Relaxed structures: La3InC

One point defect at a time was put into La3InC: C vacancy; In vacancy. The perfect cell has 40 atoms. Its lattice was held, and the atoms relaxed.

A neutral C vacancy in La3InC (Pm-3m), 40-atom cell, relaxed in PBEsol (Quantum ESPRESSO):
{"group": "Pm-3m", "cell": {"a": 10.338}, "sites": [["C", "1b", 0.5, 0.5, 0.5], ["C", "3c", 0, 0.5, 0.5], ["C", "3d", 0, 0, 0.5], ["In", "8g", 0.2486, 0.2486, 0.2486], ["La", "6e", 0, 0, 0.2615], ["La", "6f", 0.25, 0.5, 0.5], ["La", "12h", 0, 0.2522, 0.5]]}

A neutral In vacancy in La3InC (Pm-3m), 40-atom cell, relaxed in PBEsol (Quantum ESPRESSO):
{"group": "Pm-3m", "cell": {"a": 10.338}, "sites": [["C", "8g", 0.249, 0.249, 0.249], ["In", "1b", 0.5, 0.5, 0.5], ["In", "3c", 0, 0.5, 0.5], ["In", "3d", 0, 0, 0.5], ["La", "12i", 0, 0.2554, 0.2554], ["La", "12j", 0.2503, 0.2503, 0.5]]}
